Relaxed structures: Mg5Y

In Mg5Y, every Y atom was replaced by La or Lu. Each began in the structure of Mg5Y, and the atoms and the lattice relaxed within its symmetry.

Mg5Y (P4/mmm), relaxed in optPBE-vdW (VASP):
{"group": "P4/mmm", "cell": {"a": 3.533, "c": 11.65}, "sites": [["Mg", "1d", 0.5, 0.5, 0.5], ["Mg", "2g", 0, 0, 0.3418], ["Mg", "2h", 0.5, 0.5, 0.1881], ["Y", "1a", 0, 0, 0]]}

Mg5Y (P4/mmm), relaxed in WC (SIESTA):
{"group": "P4/mmm", "cell": {"a": 3.491, "c": 11.654}, "sites": [["Mg", "1d", 0.5, 0.5, 0.5], ["Mg", "2g", 0, 0, 0.3416], ["Mg", "2h", 0.5, 0.5, 0.1869], ["Y", "1a", 0, 0, 0]]}

Mg5La (P4/mmm), relaxed in PBEsol (GPAW):
{"group": "P4/mmm", "cell": {"a": 3.54, "c": 11.832}, "sites": [["La", "1a", 0, 0, 0], ["Mg", "1d", 0.5, 0.5, 0.5], ["Mg", "2g", 0, 0, 0.3478], ["Mg", "2h", 0.5, 0.5, 0.1984]]}

Mg5La (P4/mmm), relaxed in optPBE-vdW (VASP):
{"group": "P4/mmm", "cell": {"a": 3.586, "c": 11.905}, "sites": [["La", "1a", 0, 0, 0], ["Mg", "1d", 0.5, 0.5, 0.5], ["Mg", "2g", 0, 0, 0.3486], ["Mg", "2h", 0.5, 0.5, 0.2004]]}

Mg5Lu (P4/mmm), relaxed in PBEsol (GPAW):
{"group": "P4/mmm", "cell": {"a": 3.446, "c": 11.682}, "sites": [["Lu", "1a", 0, 0, 0], ["Mg", "1d", 0.5, 0.5, 0.5], ["Mg", "2g", 0, 0, 0.3385], ["Mg", "2h", 0.5, 0.5, 0.1811]]}

Mg5Lu (P4/mmm), relaxed in optPBE-vdW (VASP):
{"group": "P4/mmm", "cell": {"a": 3.473, "c": 11.795}, "sites": [["Lu", "1a", 0, 0, 0], ["Mg", "1d", 0.5, 0.5, 0.5], ["Mg", "2g", 0, 0, 0.3394], ["Mg", "2h", 0.5, 0.5, 0.1823]]}

Mg5Lu (P4/mmm), relaxed in WC (SIESTA):
{"group": "P4/mmm", "cell": {"a": 3.431, "c": 11.772}, "sites": [["Lu", "1a", 0, 0, 0], ["Mg", "1d", 0.5, 0.5, 0.5], ["Mg", "2g", 0, 0, 0.3386], ["Mg", "2h", 0.5, 0.5, 0.1805]]}
